Relaxed structures: Ag2Te2O7

In Ag2Te2O7, one Te atom in 8 (site 2 of 2) was replaced by V or Nb. All runs used one cell of 44 atoms, in which the atoms and the lattice relaxed.

Ag2Te2O7 (Imma), relaxed in HSE06:
{"group": "Imma", "cell": {"a": 7.277, "b": 10.165, "c": 7.67}, "sites": [["Ag", "4a", 0, 0, 0], ["Ag", "4d", 0.25, 0.25, 0.75], ["O", "4e", 0, 0.25, 0.1635], ["O", "8h", 0, 0.0853, 0.7105], ["O", "16j", 0.2011, 0.1201, 0.4226], ["Te", "4b", 0, 0, 0.5], ["Te", "4c", 0.25, 0.25, 0.25]]}

V substituting for Te (site 2 of 2) in Ag2Te2O7 (Imma), 1 in 8, relaxed in r2SCAN:
{"group": "P2/m", "cell": {"a": 7.221, "b": 10.124, "c": 7.549, "beta": 90.4}, "sites": [["Ag", "1b", 0, 0.5, 0], ["Ag", "1c", 0, 0, 0.5], ["Ag", "1e", 0.5, 0.5, 0], ["Ag", "1g", 0.5, 0, 0.5], ["Ag", "4o", 0.2549, 0.2434, 0.2472], ["O", "2m", 0.2516, 0, 0.0788], ["O", "2n", 0.2498, 0.5, 0.4072], ["O", "4o", 0.044, 0.1321, 0.8218], ["O", "4o", 0.0501, 0.3688, 0.6757], ["O", "4o", 0.2502, 0.338, 0.9686], ["O", "4o", 0.2503, 0.1608, 0.5314], ["O", "4o", 0.4488, 0.1294, 0.8304], ["O", "4o", 0.4534, 0.3691, 0.6762], ["Te", "1a", 0, 0, 0], ["Te", "1f", 0, 0.5, 0.5], ["Te", "1h", 0.5, 0.5, 0.5], ["Te", "4o", 0.2538, 0.2463, 0.7522], ["V", "1d", 0.5, 0, 0]]}

V substituting for Te (site 2 of 2) in Ag2Te2O7 (Imma), 1 in 8, relaxed in PBEsol:
{"group": "P2/m", "cell": {"a": 7.235, "b": 10.22, "c": 7.449, "beta": 90.53}, "sites": [["Ag", "1b", 0, 0.5, 0], ["Ag", "1c", 0, 0, 0.5], ["Ag", "1e", 0.5, 0.5, 0], ["Ag", "1g", 0.5, 0, 0.5], ["Ag", "4o", 0.2539, 0.2439, 0.2485], ["O", "2m", 0.2539, 0, 0.0777], ["O", "2n", 0.2495, 0.5, 0.4026], ["O", "4o", 0.0402, 0.1318, 0.8166], ["O", "4o", 0.0499, 0.3687, 0.6808], ["O", "4o", 0.2522, 0.1599, 0.5243], ["O", "4o", 0.2524, 0.3351, 0.9777], ["O", "4o", 0.4528, 0.1281, 0.8267], ["O", "4o", 0.4561, 0.369, 0.6816], ["Te", "1a", 0, 0, 0], ["Te", "1f", 0, 0.5, 0.5], ["Te", "1h", 0.5, 0.5, 0.5], ["Te", "4o", 0.2553, 0.2454, 0.7529], ["V", "1d", 0.5, 0, 0]]}

V substituting for Te (site 2 of 2) in Ag2Te2O7 (Imma), 1 in 8, relaxed in HSE06:
{"group": "P2/m", "cell": {"a": 7.199, "b": 9.965, "c": 7.753, "beta": 90.45}, "sites": [["Ag", "1b", 0, 0.5, 0], ["Ag", "1c", 0, 0, 0.5], ["Ag", "1e", 0.5, 0.5, 0], ["Ag", "1g", 0.5, 0, 0.5], ["Ag", "4o", 0.2544, 0.2438, 0.2477], ["O", "2m", 0.2521, 0, 0.0753], ["O", "2n", 0.2497, 0.5, 0.4125], ["O", "4o", 0.0445, 0.1342, 0.8288], ["O", "4o", 0.0502, 0.3672, 0.6693], ["O", "4o", 0.2502, 0.1555, 0.5436], ["O", "4o", 0.2505, 0.3455, 0.9563], ["O", "4o", 0.4458, 0.1303, 0.8378], ["O", "4o", 0.4535, 0.3671, 0.6698], ["Te", "1a", 0, 0, 0], ["Te", "1f", 0, 0.5, 0.5], ["Te", "1h", 0.5, 0.5, 0.5], ["Te", "4o", 0.2531, 0.2469, 0.7524], ["V", "1d", 0.5, 0, 0]]}

Nb substituting for Te (site 2 of 2) in Ag2Te2O7 (Imma), 1 in 8, relaxed in r2SCAN:
{"group": "P2/m", "cell": {"a": 7.306, "b": 10.222, "c": 7.545, "beta": 90.7}, "sites": [["Ag", "1a", 0, 0, 0], ["Ag", "1d", 0.5, 0, 0], ["Ag", "1f", 0, 0.5, 0.5], ["Ag", "1h", 0.5, 0.5, 0.5], ["Ag", "4o", 0.2457, 0.2495, 0.2447], ["Nb", "1b", 0, 0.5, 0], ["O", "2m", 0.2487, 0, 0.4097], ["O", "2n", 0.2563, 0.5, 0.0838], ["O", "4o", 0.0493, 0.1292, 0.6764], ["O", "4o", 0.0583, 0.365, 0.8242], ["O", "4o", 0.2518, 0.3337, 0.5269], ["O", "4o", 0.2591, 0.1613, 0.9658], ["O", "4o", 0.4528, 0.369, 0.8215], ["O", "4o", 0.4539, 0.1298, 0.6761], ["Te", "1c", 0, 0, 0.5], ["Te", "1e", 0.5, 0.5, 0], ["Te", "1g", 0.5, 0, 0.5], ["Te", "4o", 0.2511, 0.2508, 0.7479]]}

Nb substituting for Te (site 2 of 2) in Ag2Te2O7 (Imma), 1 in 8, relaxed in PBEsol:
{"group": "P2/m", "cell": {"a": 7.324, "b": 10.321, "c": 7.442, "beta": 90.59}, "sites": [["Ag", "1a", 0, 0, 0], ["Ag", "1d", 0.5, 0, 0], ["Ag", "1f", 0, 0.5, 0.5], ["Ag", "1h", 0.5, 0.5, 0.5], ["Ag", "4o", 0.2471, 0.2487, 0.2469], ["Nb", "1b", 0, 0.5, 0], ["O", "2m", 0.2487, 0, 0.4056], ["O", "2n", 0.2544, 0.5, 0.0837], ["O", "4o", 0.0468, 0.1292, 0.682], ["O", "4o", 0.0551, 0.3664, 0.8209], ["O", "4o", 0.2498, 0.3344, 0.5201], ["O", "4o", 0.2571, 0.1641, 0.9748], ["O", "4o", 0.4543, 0.13, 0.6813], ["O", "4o", 0.4558, 0.3696, 0.8162], ["Te", "1c", 0, 0, 0.5], ["Te", "1e", 0.5, 0.5, 0], ["Te", "1g", 0.5, 0, 0.5], ["Te", "4o", 0.2497, 0.2516, 0.7486]]}

Nb substituting for Te (site 2 of 2) in Ag2Te2O7 (Imma), 1 in 8, relaxed in HSE06:
{"group": "P2/m", "cell": {"a": 7.284, "b": 10.068, "c": 7.733, "beta": 91.01}, "sites": [["Ag", "1a", 0, 0, 0], ["Ag", "1d", 0.5, 0, 0], ["Ag", "1f", 0, 0.5, 0.5], ["Ag", "1h", 0.5, 0.5, 0.5], ["Ag", "4o", 0.2453, 0.2512, 0.245], ["Nb", "1b", 0, 0.5, 0], ["O", "2m", 0.2484, 0, 0.4152], ["O", "2n", 0.2569, 0.5, 0.0816], ["O", "4o", 0.0496, 0.1301, 0.6718], ["O", "4o", 0.0623, 0.3621, 0.8327], ["O", "4o", 0.2508, 0.3362, 0.5377], ["O", "4o", 0.2637, 0.1512, 0.9548], ["O", "4o", 0.4518, 0.3667, 0.8284], ["O", "4o", 0.4555, 0.131, 0.671], ["Te", "1c", 0, 0, 0.5], ["Te", "1e", 0.5, 0.5, 0], ["Te", "1g", 0.5, 0, 0.5], ["Te", "4o", 0.2524, 0.2495, 0.7479]]}
